Relaxed structures from a DFT study of Fe on Zr's site in ZrO2 (P21/c)

They can include metastable forms and reference structures, such as a clean host or a free molecule. Learned potentials proposed many of the starting structures, and made any amorphous part.

A periodic cell (FeO96Zr47, charge -2, atomic moments summing to 3.9 μB), relaxed in r2SCAN:
144
Lattice="-4.2916 10.4506 -5.2504 -4.2916 -10.4506 -5.2504 -6.8758 0 10.5295" pbc="T T T"
Fe -7.641 0.196 -8.914
O -8.812 -1.399 -7.733
O -6.923 -4.358 -7.062
O -6.946 0.852 -7.019
Zr -10.307 -0.208 -6.795
Zr -8.115 -2.833 -6.364
Zr -8.112 2.358 -6.38
O -6.377 -1.76 -6.062
O -6.371 3.476 -6.079
O -4.613 -9.113 -5.441
O -4.533 -3.955 -5.366
O -4.528 1.269 -5.371
O -4.534 6.488 -5.371
O -9.688 1.262 -5.333
O -9.196 -1.27 -5.121
O -7.358 -3.486 -4.417
O -7.364 1.748 -4.418
O -7.345 6.974 -4.428
Zr -5.624 -2.393 -4.151
Zr -5.625 2.822 -4.159
Zr -5.579 8.103 -4.151
Zr -5.575 -7.677 -4.14
Zr -10.773 -2.396 -4.147
Zr -8.519 -5.021 -3.72
Zr -3.388 -5.007 -3.731
Zr -8.543 0.221 -3.719
Zr -3.387 0.216 -3.731
Zr -3.387 5.446 -3.732
Zr -8.526 5.454 -3.731
O -6.794 -6.112 -3.437
O -11.949 -0.873 -3.435
O -6.808 -0.869 -3.439
O -6.804 4.352 -3.445
O -4.963 6.548 -2.751
O -5.053 -9.078 -2.677
O -10.107 -3.886 -2.734
O -4.961 -3.88 -2.738
O -10.115 1.347 -2.721
O -4.971 1.338 -2.743
O -4.454 -6.565 -2.514
O -9.63 -1.349 -2.497
O -4.482 -1.346 -2.509
O -9.628 3.881 -2.503
O -4.481 3.868 -2.512
O -7.782 -4.364 -1.794
O -2.633 -4.35 -1.806
O -12.928 0.859 -1.805
O -7.792 0.866 -1.791
O -2.648 0.863 -1.81
O -7.785 6.089 -1.799
Zr -6.042 -5.456 -1.53
Zr -11.208 -0.227 -1.503
Zr -6.053 -0.22 -1.52
Zr -6.046 5.005 -1.526
Zr -8.974 -2.842 -1.089
Zr -3.805 -2.829 -1.09
Zr -8.978 2.398 -1.083
Zr -3.806 2.389 -1.097
Zr -8.957 7.621 -1.088
O -7.234 -6.97 -0.81
O -12.373 -1.76 -0.813
O -7.237 -1.749 -0.813
O -2.102 -1.718 -0.815
O -7.236 3.48 -0.813
O -2.101 3.498 -0.817
O -7.234 8.705 -0.808
O -10.53 -3.974 -0.103
O -5.391 -3.956 -0.111
O -10.54 1.26 -0.099
O -5.4 1.268 -0.112
O -10.543 6.495 -0.098
O -5.389 6.489 -0.114
O -10.061 -6.502 0.134
O -4.912 -6.49 0.117
O -10.051 -1.272 0.13
O -4.918 -1.266 0.121
O -10.062 3.954 0.128
O -4.914 3.956 0.119
O -8.214 -8.703 0.83
O -13.373 -3.491 0.839
O -8.217 -3.485 0.836
O -8.216 1.741 0.833
O -3.078 1.749 0.829
O -13.38 1.761 0.818
O -8.216 6.959 0.833
Zr -6.476 -7.617 1.11
Zr -11.653 -2.366 1.139
Zr -6.483 -2.398 1.112
Zr -11.698 2.8 1.107
Zr -6.485 2.833 1.11
Zr -9.408 -5.012 1.548
Zr -9.409 0.217 1.545
Zr -4.244 0.22 1.533
Zr -9.413 5.436 1.546
O -7.662 -6.09 1.816
O -12.763 -0.89 1.844
O -7.661 -0.866 1.814
O -2.531 -0.873 1.809
O -12.812 4.379 1.822
O -7.67 4.352 1.818
O -10.975 -3.88 2.536
O -5.815 -3.882 2.519
O -10.967 1.345 2.533
O -5.829 1.345 2.517
O -10.978 6.579 2.533
O -5.344 -1.349 2.75
O -10.481 9.112 2.747
O -10.494 -6.577 2.765
O -10.444 -1.346 2.771
O -10.497 3.882 2.769
O -5.343 3.877 2.752
O -8.643 -4.351 3.463
O -8.637 0.875 3.461
O -3.516 0.851 3.462
O -8.655 6.091 3.464
Zr -6.911 -5.448 3.746
Zr -12.107 -0.224 3.713
Zr -6.911 -0.221 3.739
Zr -6.923 5.009 3.742
Zr -12.068 -5.456 3.758
Zr -12.069 5.001 3.752
Zr -9.833 -8.096 4.209
Zr -9.836 -2.828 4.171
Zr -9.84 2.39 4.167
Zr -4.671 2.388 4.157
Zr -9.845 7.644 4.185
O -8.094 -6.965 4.433
O -8.091 -1.742 4.45
O -8.096 3.478 4.452
O -6.247 1.267 5.145
O -10.92 -6.482 5.39
O -10.928 -1.27 5.39
O -5.765 -1.269 5.376
O -10.92 3.955 5.393
O -10.934 9.181 5.355
O -9.081 -3.474 6.095
O -9.075 1.739 6.091
Zr -7.346 -2.384 6.376
Zr -7.34 2.829 6.379
Zr -5.101 0.218 6.785
O -8.527 -0.868 7.081
O -8.529 4.348 7.081
O -6.671 1.332 7.762
Zr -7.754 -0.204 9.031

A periodic cell (FeO96Zr47, atomic moments summing to 3.9 μB), relaxed in r2SCAN:
144
Lattice="-4.2916 10.4506 -5.2504 -4.2916 -10.4506 -5.2504 -6.8758 0 10.5295" pbc="T T T"
Fe -7.516 0.215 -8.694
O -9.063 1.248 -8.085
O -8.693 -1.324 -7.77
O -6.92 -4.358 -7.058
O -6.902 0.828 -6.942
Zr -10.316 -0.242 -6.789
Zr -8.091 -2.834 -6.35
Zr -8.098 2.406 -6.347
O -6.342 -1.769 -6.072
O -6.367 3.471 -6.061
O -4.662 -9.062 -5.526
O -4.532 -3.961 -5.365
O -9.674 1.274 -5.402
O -4.522 6.499 -5.362
O -4.524 1.263 -5.345
O -9.191 -1.27 -5.135
O -7.353 -3.484 -4.418
O -7.367 1.76 -4.405
O -7.339 6.97 -4.426
Zr -5.584 -7.668 -4.185
Zr -5.566 8.109 -4.166
Zr -10.768 -2.404 -4.141
Zr -5.618 -2.406 -4.137
Zr -5.623 2.835 -4.129
Zr -8.523 -5.025 -3.716
Zr -3.392 -5.016 -3.725
Zr -8.532 0.216 -3.724
Zr -3.376 0.216 -3.703
Zr -3.39 5.446 -3.72
Zr -8.53 5.46 -3.718
O -6.801 -6.116 -3.437
O -11.953 -0.887 -3.425
O -6.801 -0.867 -3.445
O -6.803 4.361 -3.432
O -10.115 -3.89 -2.721
O -4.958 -3.896 -2.733
O -10.113 1.335 -2.738
O -4.975 1.348 -2.729
O -4.956 6.595 -2.731
O -4.499 -6.611 -2.508
O -9.626 -1.353 -2.502
O -4.486 -1.354 -2.502
O -9.64 3.874 -2.485
O -4.479 3.888 -2.503
O -7.789 -4.363 -1.793
O -2.635 -4.369 -1.802
O -12.937 0.858 -1.792
O -7.796 0.858 -1.788
O -2.657 0.862 -1.808
O -7.786 6.095 -1.794
Zr -6.056 -5.453 -1.524
Zr -11.208 -0.223 -1.51
Zr -6.053 -0.223 -1.512
Zr -6.053 5.012 -1.512
Zr -8.969 -2.838 -1.088
Zr -3.803 -2.835 -1.081
Zr -8.976 2.388 -1.082
Zr -3.819 2.391 -1.092
Zr -8.973 7.609 -1.086
O -7.243 -6.956 -0.792
O -7.239 -1.753 -0.807
O -12.382 -1.747 -0.785
O -2.09 -1.729 -0.814
O -7.246 3.483 -0.802
O -2.117 3.516 -0.806
O -7.229 8.71 -0.811
O -5.392 -3.96 -0.102
O -10.568 -3.946 -0.082
O -10.559 1.258 -0.09
O -5.395 1.264 -0.1
O -10.547 6.476 -0.094
O -5.382 6.489 -0.104
O -10.063 -6.49 0.128
O -4.902 -6.495 0.124
O -10.063 -1.275 0.134
O -4.914 -1.273 0.129
O -4.922 3.95 0.127
O -10.093 3.932 0.153
O -8.205 -8.724 0.817
O -8.222 -3.502 0.837
O -8.224 1.732 0.838
O -3.057 1.731 0.821
O -8.217 6.959 0.831
O -13.382 -3.456 0.868
O -13.49 1.63 0.923
Zr -6.48 -7.623 1.111
Zr -11.646 -2.416 1.104
Zr -6.484 -2.407 1.116
Zr -11.687 2.793 1.144
Zr -6.488 2.827 1.117
Zr -9.408 0.213 1.539
Zr -4.237 0.213 1.531
Zr -9.412 5.439 1.549
Zr -9.403 -5.024 1.551
O -7.68 -0.885 1.824
O -2.503 -0.883 1.829
O -12.916 -0.801 1.845
O -7.679 4.348 1.827
O -7.682 -6.13 1.853
O -12.843 4.321 1.853
O -10.972 -3.894 2.53
O -5.832 -3.891 2.534
O -10.996 1.322 2.545
O -5.812 1.33 2.521
O -10.989 6.564 2.537
O -10.555 -1.361 2.741
O -10.483 9.099 2.746
O -10.505 -6.6 2.766
O -5.343 -1.35 2.754
O -10.51 3.863 2.765
O -5.348 3.871 2.752
O -3.448 0.895 3.429
O -8.66 -4.383 3.479
O -8.665 0.853 3.464
O -8.662 6.095 3.473
Zr -6.92 -0.228 3.74
Zr -6.927 5.009 3.737
Zr -12.071 -5.456 3.756
Zr -6.933 -5.483 3.77
Zr -12.025 -0.227 3.81
Zr -12.065 5.008 3.761
Zr -9.879 -8.115 4.179
Zr -9.837 -2.852 4.174
Zr -9.831 2.393 4.179
Zr -4.669 2.387 4.153
Zr -9.85 7.653 4.182
O -8.109 -1.755 4.446
O -8.098 3.472 4.444
O -8.137 -7.011 4.51
O -6.244 1.264 5.133
O -10.923 -6.486 5.392
O -10.904 -1.277 5.402
O -5.779 -1.279 5.373
O -10.924 3.957 5.397
O -10.929 9.224 5.368
O -9.08 -3.503 6.091
O -9.076 1.742 6.095
Zr -7.353 -2.397 6.378
Zr -7.342 2.826 6.368
Zr -5.1 0.207 6.779
O -8.53 -0.88 7.084
O -8.527 4.358 7.074
O -6.664 1.32 7.735
Zr -7.758 -0.203 9.023

A periodic cell (FeO96Zr47, charge +2, atomic moments summing to 3.7 μB), relaxed in r2SCAN:
144
Lattice="-4.2916 10.4506 -5.2504 -4.2916 -10.4506 -5.2504 -6.8758 0 10.5295" pbc="T T T"
Fe -7.58 0.114 -8.715
O -9.127 1.243 -8.12
O -8.648 -1.281 -7.76
O -6.962 0.805 -7.089
O -6.923 -4.362 -7.034
Zr -10.338 -0.214 -6.773
Zr -8.115 2.423 -6.361
Zr -8.083 -2.829 -6.314
O -6.372 3.467 -6.072
O -6.356 -1.737 -6.048
O -4.753 -8.979 -5.572
O -4.53 -3.947 -5.354
O -9.675 1.293 -5.403
O -4.542 1.273 -5.36
O -4.507 6.576 -5.361
O -9.197 -1.259 -5.135
O -7.336 1.719 -4.471
O -7.35 -3.476 -4.41
O -7.328 6.99 -4.409
Zr -5.639 -7.605 -4.117
Zr -10.775 -2.386 -4.133
Zr -5.615 -2.397 -4.119
Zr -5.63 2.846 -4.135
Zr -5.591 8.121 -4.128
Zr -8.551 -4.999 -3.704
Zr -3.395 -5.008 -3.714
Zr -8.53 0.22 -3.722
Zr -3.394 0.228 -3.72
Zr -8.536 5.466 -3.704
Zr -3.394 5.462 -3.707
O -6.82 -6.083 -3.423
O -11.973 -0.881 -3.405
O -6.8 -0.868 -3.427
O -6.809 4.361 -3.43
O -10.124 -3.874 -2.711
O -4.951 -3.883 -2.716
O -10.11 1.344 -2.739
O -4.968 1.357 -2.729
O -4.952 6.629 -2.711
O -4.519 -6.588 -2.489
O -9.632 -1.336 -2.497
O -4.468 -1.342 -2.49
O -9.643 3.886 -2.477
O -4.479 3.904 -2.497
O -2.624 -4.353 -1.793
O -7.796 -4.341 -1.783
O -12.94 0.898 -1.794
O -7.785 0.883 -1.804
O -2.649 0.882 -1.821
O -7.787 6.108 -1.79
Zr -6.07 -5.424 -1.496
Zr -11.208 -0.204 -1.508
Zr -6.056 -0.218 -1.505
Zr -6.061 5.021 -1.501
Zr -8.968 -2.815 -1.082
Zr -3.8 -2.824 -1.07
Zr -8.969 2.392 -1.087
Zr -3.845 2.399 -1.088
Zr -8.976 7.623 -1.082
O -7.25 -6.942 -0.783
O -2.015 -1.75 -0.8
O -12.395 -1.716 -0.765
O -7.238 -1.734 -0.792
O -7.251 3.499 -0.795
O -2.077 3.479 -0.804
O -7.239 8.727 -0.797
O -10.57 -3.933 -0.079
O -5.375 -3.943 -0.09
O -10.577 1.277 -0.085
O -5.402 1.274 -0.099
O -10.548 6.482 -0.093
O -5.387 6.499 -0.09
O -10.07 -6.477 0.131
O -4.9 -6.488 0.131
O -10.067 -1.26 0.137
O -4.9 -1.264 0.137
O -4.916 3.96 0.13
O -10.106 3.938 0.162
O -8.211 -8.722 0.822
O -8.219 -3.489 0.844
O -8.234 1.744 0.837
O -3.076 1.745 0.828
O -8.221 6.973 0.838
O -13.384 -3.441 0.866
O -13.676 1.477 0.898
Zr -6.483 -7.615 1.115
Zr -11.632 -2.417 1.104
Zr -6.486 -2.39 1.127
Zr -6.493 2.835 1.12
Zr -11.635 2.827 1.162
Zr -9.395 -5.004 1.549
Zr -9.405 0.221 1.538
Zr -4.253 0.227 1.545
Zr -9.401 5.448 1.535
O -7.687 -0.873 1.835
O -7.677 4.358 1.835
O -7.692 -6.131 1.869
O -2.517 -0.886 1.856
O -12.949 -0.846 1.865
O -12.871 4.276 1.878
O -10.972 -3.886 2.539
O -5.84 -3.885 2.54
O -11.029 1.33 2.535
O -5.823 1.344 2.529
O -10.979 6.551 2.531
O -10.573 -1.346 2.747
O -10.503 -6.58 2.764
O -5.353 -1.337 2.768
O -10.508 3.871 2.758
O -5.347 3.885 2.757
O -10.509 9.095 2.81
O -3.456 0.91 3.439
O -8.664 -4.379 3.485
O -8.685 0.865 3.466
O -8.65 6.114 3.466
Zr -6.906 5.01 3.743
Zr -6.934 -5.461 3.766
Zr -12.059 -5.43 3.763
Zr -12.031 -0.228 3.804
Zr -6.93 -0.215 3.751
Zr -12.067 5.026 3.768
Zr -9.858 -8.059 4.129
Zr -9.83 -2.842 4.181
Zr -9.834 2.403 4.179
Zr -4.679 2.398 4.164
Zr -9.792 7.613 4.161
O -8.111 -1.748 4.457
O -8.111 3.496 4.451
O -8.155 -7.01 4.551
O -6.258 1.275 5.145
O -10.929 -6.476 5.411
O -10.909 -1.269 5.403
O -5.789 -1.271 5.399
O -10.942 3.993 5.397
O -10.928 9.553 5.556
O -9.072 -3.512 6.094
O -9.093 1.754 6.09
Zr -7.351 -2.404 6.382
Zr -7.359 2.844 6.361
Zr -5.105 0.219 6.785
O -8.539 -0.878 7.081
O -8.533 4.374 7.086
O -6.685 1.341 7.751
Zr -7.803 -0.212 8.976

A periodic cell (FeO96Zr47, charge -3, atomic moments summing to 3.1 μB), relaxed in r2SCAN:
144
Lattice="-4.2916 10.4506 -5.2504 -4.2916 -10.4506 -5.2504 -6.8758 0 10.5295" pbc="T T T"
Fe -7.66 0.207 -8.949
O -8.811 -1.408 -7.736
O -6.923 -4.369 -7.06
O -6.943 0.855 -6.985
Zr -10.299 -0.214 -6.795
Zr -8.113 -2.841 -6.364
Zr -8.109 2.353 -6.375
O -6.369 -1.775 -6.067
O -6.366 3.475 -6.075
O -4.638 -9.119 -5.431
O -4.532 -3.962 -5.365
O -4.522 1.266 -5.369
O -4.534 6.476 -5.37
O -9.685 1.256 -5.326
O -9.183 -1.275 -5.126
O -7.356 -3.489 -4.415
O -7.368 1.755 -4.401
O -7.345 6.969 -4.427
Zr -10.765 -2.4 -4.151
Zr -5.616 -2.396 -4.154
Zr -5.623 2.82 -4.157
Zr -5.576 8.1 -4.151
Zr -5.569 -7.686 -4.138
Zr -8.516 -5.026 -3.72
Zr -3.385 -5.01 -3.732
Zr -8.541 0.218 -3.715
Zr -3.382 0.209 -3.731
Zr -8.524 5.449 -3.728
Zr -3.387 5.44 -3.732
O -6.79 -6.114 -3.437
O -11.941 -0.877 -3.439
O -6.802 -0.872 -3.443
O -6.799 4.351 -3.443
O -4.963 6.543 -2.751
O -5.071 -9.081 -2.66
O -10.105 -3.893 -2.733
O -4.961 -3.885 -2.737
O -10.112 1.343 -2.718
O -4.969 1.332 -2.744
O -4.447 -6.567 -2.514
O -9.62 -1.359 -2.499
O -4.476 -1.353 -2.51
O -9.619 3.875 -2.504
O -4.475 3.861 -2.513
O -7.778 -4.371 -1.794
O -2.628 -4.353 -1.807
O -12.92 0.848 -1.805
O -7.792 0.855 -1.784
O -2.642 0.86 -1.813
O -7.784 6.083 -1.795
Zr -6.036 -5.463 -1.529
Zr -11.202 -0.234 -1.508
Zr -6.05 -0.226 -1.522
Zr -6.043 4.998 -1.527
Zr -8.974 -2.851 -1.089
Zr -3.802 -2.834 -1.09
Zr -8.979 2.389 -1.081
Zr -3.807 2.379 -1.095
Zr -8.955 7.616 -1.085
O -7.227 -6.979 -0.811
O -12.368 -1.774 -0.817
O -7.235 -1.759 -0.814
O -2.108 -1.719 -0.812
O -7.232 3.47 -0.816
O -2.098 3.489 -0.819
O -7.227 8.695 -0.808
O -10.531 -3.981 -0.1
O -5.392 -3.96 -0.11
O -10.548 1.252 -0.094
O -5.409 1.261 -0.108
O -10.543 6.489 -0.096
O -5.389 6.48 -0.113
O -10.052 -6.509 0.132
O -4.903 -6.494 0.117
O -10.049 -1.279 0.131
O -4.919 -1.272 0.122
O -10.053 3.954 0.128
O -4.909 3.953 0.118
O -8.211 -8.703 0.833
O -13.373 -3.497 0.84
O -8.217 -3.489 0.837
O -8.22 1.74 0.837
O -3.084 1.745 0.831
O -13.382 1.779 0.829
O -8.216 6.958 0.837
Zr -6.471 -7.619 1.114
Zr -11.654 -2.37 1.14
Zr -6.483 -2.403 1.112
Zr -11.691 2.799 1.103
Zr -6.481 2.827 1.106
Zr -9.41 0.212 1.544
Zr -4.244 0.215 1.534
Zr -9.409 5.432 1.546
Zr -9.409 -5.018 1.552
O -7.658 -6.09 1.815
O -12.764 -0.897 1.843
O -7.658 -0.869 1.812
O -2.534 -0.879 1.813
O -7.665 4.347 1.816
O -12.805 4.383 1.82
O -10.977 -3.884 2.538
O -5.813 -3.885 2.519
O -10.967 1.34 2.536
O -5.831 1.341 2.519
O -10.976 6.574 2.533
O -5.343 -1.356 2.749
O -10.468 9.103 2.738
O -10.486 -6.584 2.766
O -10.44 -1.351 2.768
O -10.494 3.877 2.771
O -5.338 3.869 2.752
O -8.644 -4.356 3.467
O -3.519 0.84 3.466
O -8.636 0.866 3.463
O -8.651 6.074 3.465
Zr -6.907 -5.456 3.745
Zr -12.118 -0.223 3.708
Zr -6.907 -0.226 3.74
Zr -6.917 5.002 3.742
Zr -12.063 -5.467 3.759
Zr -12.066 4.996 3.754
Zr -9.833 -8.111 4.219
Zr -9.837 -2.83 4.172
Zr -9.836 2.382 4.168
Zr -4.666 2.381 4.157
Zr -9.842 7.634 4.181
O -8.086 -6.975 4.426
O -8.084 -1.749 4.447
O -8.088 3.468 4.453
O -6.242 1.262 5.144
O -10.936 9.14 5.335
O -10.919 -6.484 5.392
O -10.921 -1.271 5.385
O -5.754 -1.272 5.37
O -10.907 3.944 5.391
O -9.081 -3.473 6.096
O -9.069 1.735 6.093
Zr -7.339 -2.388 6.373
Zr -7.332 2.823 6.385
Zr -5.095 0.213 6.786
O -8.521 -0.874 7.08
O -8.526 4.344 7.081
O -6.668 1.324 7.763
Zr -7.745 -0.212 9.028

A periodic cell (FeO96Zr47, charge -1, atomic moments summing to 4.8 μB), relaxed in r2SCAN:
144
Lattice="-4.2916 10.4506 -5.2504 -4.2916 -10.4506 -5.2504 -6.8758 0 10.5295" pbc="T T T"
Fe -7.56 0.217 -8.928
O -9.234 1.324 -7.995
O -8.78 -1.375 -7.743
O -6.922 -4.354 -7.06
O -6.918 0.861 -7.062
Zr -10.305 -0.214 -6.796
Zr -8.109 -2.828 -6.356
Zr -8.104 2.369 -6.38
O -6.37 -1.751 -6.058
O -6.367 3.479 -6.073
O -4.596 -9.113 -5.436
O -4.531 -3.955 -5.365
O -9.679 1.271 -5.358
O -4.527 1.268 -5.368
O -4.523 6.501 -5.365
O -9.193 -1.267 -5.12
O -7.353 -3.483 -4.42
O -7.351 1.732 -4.436
O -7.341 6.97 -4.424
Zr -5.625 2.825 -4.152
Zr -5.585 -7.666 -4.144
Zr -10.77 -2.394 -4.142
Zr -5.621 -2.396 -4.141
Zr -5.577 8.101 -4.138
Zr -8.522 -5.013 -3.716
Zr -3.389 -5.006 -3.729
Zr -8.539 0.221 -3.718
Zr -3.38 0.216 -3.723
Zr -3.385 5.444 -3.727
Zr -8.529 5.453 -3.725
O -6.797 -6.106 -3.434
O -11.953 -0.874 -3.429
O -6.805 -0.871 -3.433
O -6.807 4.348 -3.438
O -10.11 -3.883 -2.726
O -4.955 -3.883 -2.733
O -10.112 1.347 -2.727
O -4.965 1.339 -2.739
O -4.957 6.555 -2.74
O -4.467 -6.572 -2.509
O -9.63 -1.346 -2.494
O -4.477 -1.346 -2.5
O -9.631 3.881 -2.493
O -4.479 3.877 -2.509
O -7.783 -4.358 -1.792
O -2.628 -4.354 -1.804
O -12.932 0.869 -1.799
O -7.788 0.872 -1.793
O -2.643 0.868 -1.807
O -7.784 6.091 -1.796
Zr -6.045 -5.449 -1.522
Zr -11.208 -0.221 -1.506
Zr -6.053 -0.219 -1.514
Zr -6.048 5.005 -1.519
Zr -8.972 -2.835 -1.085
Zr -3.797 -2.828 -1.083
Zr -8.974 2.395 -1.082
Zr -3.81 2.394 -1.095
Zr -8.96 7.618 -1.086
O -7.236 -6.962 -0.803
O -12.379 -1.749 -0.799
O -7.238 -1.744 -0.805
O -2.073 -1.73 -0.809
O -7.241 3.485 -0.805
O -2.096 3.497 -0.814
O -7.231 8.71 -0.808
O -10.543 -3.96 -0.096
O -5.384 -3.954 -0.105
O -10.547 1.264 -0.096
O -5.397 1.269 -0.108
O -10.544 6.49 -0.096
O -5.387 6.491 -0.109
O -10.062 -6.492 0.132
O -4.905 -6.491 0.12
O -10.059 -1.268 0.136
O -4.911 -1.267 0.125
O -10.075 3.949 0.141
O -4.913 3.958 0.125
O -8.21 -8.706 0.827
O -13.37 -3.486 0.845
O -8.217 -3.488 0.836
O -8.218 1.741 0.835
O -3.071 1.744 0.825
O -8.215 6.963 0.834
O -13.41 1.702 0.852
Zr -6.476 -7.613 1.111
Zr -11.652 -2.38 1.13
Zr -6.483 -2.397 1.115
Zr -11.677 2.808 1.126
Zr -6.485 2.833 1.113
Zr -9.407 -5.008 1.549
Zr -9.402 0.217 1.543
Zr -4.243 0.223 1.536
Zr -9.411 5.445 1.547
O -7.67 -6.099 1.83
O -12.829 -0.87 1.835
O -7.667 -0.873 1.822
O -2.529 -0.878 1.816
O -12.824 4.355 1.836
O -7.673 4.355 1.824
O -10.976 -3.879 2.537
O -5.821 -3.883 2.524
O -10.972 1.341 2.533
O -5.825 1.345 2.521
O -10.98 6.577 2.536
O -10.498 -6.575 2.764
O -10.493 -1.344 2.763
O -5.343 -1.348 2.755
O -10.501 3.877 2.766
O -5.342 3.881 2.752
O -10.485 9.111 2.761
O -3.49 0.875 3.449
O -8.65 -4.358 3.469
O -8.646 0.871 3.463
O -8.655 6.102 3.467
Zr -12.084 -0.222 3.746
Zr -6.913 -0.221 3.742
Zr -6.92 5.011 3.743
Zr -12.071 -5.451 3.759
Zr -6.919 -5.455 3.753
Zr -12.065 5.008 3.758
Zr -9.852 -8.087 4.187
Zr -9.835 -2.831 4.174
Zr -9.833 2.392 4.172
Zr -4.671 2.391 4.158
Zr -9.84 7.645 4.186
O -8.11 -6.976 4.468
O -8.099 -1.741 4.452
O -8.098 3.483 4.45
O -6.247 1.267 5.144
O -10.918 -6.481 5.393
O -10.922 -1.273 5.399
O -5.77 -1.27 5.382
O -10.923 3.958 5.393
O -10.907 9.237 5.413
O -9.079 -3.482 6.095
O -9.076 1.741 6.091
Zr -7.348 -2.387 6.379
Zr -7.341 2.831 6.371
Zr -5.1 0.22 6.787
O -8.525 -0.869 7.084
O -8.527 4.35 7.082
O -6.673 1.337 7.761
Zr -7.756 -0.199 9.032

A periodic cell (FeO96Zr47, charge +1, atomic moments summing to 2.9 μB), relaxed in r2SCAN:
144
Lattice="-4.2916 10.4506 -5.2504 -4.2916 -10.4506 -5.2504 -6.8758 0 10.5295" pbc="T T T"
Fe -7.539 0.118 -8.729
O -9.101 1.236 -8.105
O -8.655 -1.29 -7.741
O -6.908 -4.319 -7.067
O -6.941 0.799 -7.08
Zr -10.329 -0.22 -6.77
Zr -8.112 2.408 -6.371
Zr -8.08 -2.83 -6.316
O -6.37 3.462 -6.072
O -6.354 -1.731 -6.03
O -4.718 -8.954 -5.596
O -4.529 -3.947 -5.353
O -9.673 1.288 -5.401
O -4.534 1.27 -5.357
O -4.506 6.564 -5.354
O -9.196 -1.261 -5.123
O -7.334 1.712 -4.472
O -7.339 -3.488 -4.411
O -7.321 6.99 -4.408
Zr -5.597 -7.651 -4.178
Zr -10.767 -2.397 -4.129
Zr -5.609 -2.4 -4.114
Zr -5.629 2.842 -4.134
Zr -5.568 8.132 -4.122
Zr -8.523 -5.019 -3.705
Zr -3.395 -5.01 -3.713
Zr -8.526 0.216 -3.717
Zr -3.383 0.228 -3.707
Zr -8.533 5.468 -3.708
Zr -3.393 5.464 -3.708
O -6.808 -6.112 -3.413
O -11.963 -0.893 -3.401
O -6.799 -0.875 -3.418
O -6.816 4.355 -3.43
O -10.11 -3.884 -2.712
O -4.942 -3.886 -2.713
O -10.106 1.34 -2.738
O -4.977 1.358 -2.732
O -4.955 6.622 -2.711
O -4.501 -6.602 -2.502
O -9.625 -1.344 -2.492
O -4.465 -1.342 -2.484
O -9.643 3.881 -2.476
O -4.487 3.908 -2.499
O -2.617 -4.35 -1.789
O -7.782 -4.348 -1.784
O -12.94 0.884 -1.787
O -7.782 0.879 -1.799
O -2.664 0.89 -1.819
O -7.785 6.106 -1.791
Zr -6.056 -5.443 -1.511
Zr -11.211 -0.21 -1.505
Zr -6.047 -0.215 -1.501
Zr -6.058 5.019 -1.501
Zr -8.96 -2.824 -1.081
Zr -3.777 -2.816 -1.061
Zr -8.97 2.389 -1.084
Zr -3.83 2.414 -1.084
Zr -8.977 7.615 -1.076
O -7.249 -6.94 -0.773
O -12.386 -1.724 -0.761
O -7.233 -1.737 -0.787
O -2.004 -1.721 -0.782
O -7.255 3.497 -0.795
O -2.157 3.574 -0.78
O -7.236 8.723 -0.792
O -12.452 3.432 -0.685
O -10.56 -3.941 -0.081
O -5.365 -3.945 -0.093
O -10.565 1.267 -0.083
O -5.399 1.276 -0.096
O -10.547 6.475 -0.087
O -5.377 6.497 -0.092
O -10.066 -6.482 0.134
O -4.896 -6.493 0.127
O -10.06 -1.269 0.143
O -4.896 -1.263 0.141
O -4.931 3.959 0.137
O -10.104 3.929 0.166
O -8.2 -8.73 0.819
O -8.213 -3.499 0.846
O -8.226 1.737 0.838
O -3.059 1.73 0.816
O -8.215 6.961 0.837
O -13.366 -3.465 0.852
O -13.582 1.466 0.94
Zr -6.479 -7.616 1.117
Zr -11.626 -2.424 1.109
Zr -6.479 -2.399 1.128
Zr -6.49 2.833 1.122
Zr -11.651 2.81 1.162
Zr -9.4 0.215 1.541
Zr -4.244 0.227 1.542
Zr -9.407 5.445 1.541
Zr -9.395 -5.015 1.556
O -7.68 -0.882 1.839
O -7.68 4.353 1.837
O -7.694 -6.142 1.879
O -12.927 -0.874 1.883
O -2.511 -0.886 1.86
O -12.865 4.281 1.882
O -10.963 -3.89 2.539
O -5.838 -3.891 2.542
O -11.01 1.321 2.542
O -5.816 1.339 2.525
O -10.978 6.557 2.538
O -10.518 -6.588 2.765
O -10.555 -1.353 2.757
O -5.347 -1.343 2.772
O -10.508 3.867 2.763
O -5.346 3.88 2.76
O -10.505 9.108 2.824
O -3.448 0.912 3.435
O -8.661 -4.384 3.492
O -8.671 0.864 3.467
O -8.648 6.12 3.464
Zr -6.907 5.011 3.741
Zr -6.942 -5.482 3.781
Zr -12.079 -5.441 3.768
Zr -12.018 -0.237 3.812
Zr -6.923 -0.221 3.755
Zr -12.064 5.02 3.772
Zr -9.907 -8.089 4.147
Zr -9.827 -2.848 4.189
Zr -9.83 2.399 4.181
Zr -4.671 2.394 4.163
Zr -9.802 7.627 4.172
O -8.109 -1.747 4.468
O -8.107 3.495 4.45
O -6.245 1.272 5.133
O -10.922 -6.466 5.401
O -10.901 -1.274 5.412
O -5.786 -1.278 5.407
O -10.94 3.985 5.398
O -10.882 9.485 5.571
O -9.07 -3.507 6.105
O -9.086 1.753 6.09
Zr -7.358 -2.385 6.406
Zr -7.352 2.839 6.364
Zr -5.096 0.214 6.786
O -8.529 -0.86 7.099
O -8.541 4.361 7.089
O -6.661 1.327 7.716
Zr -7.774 -0.138 9.031
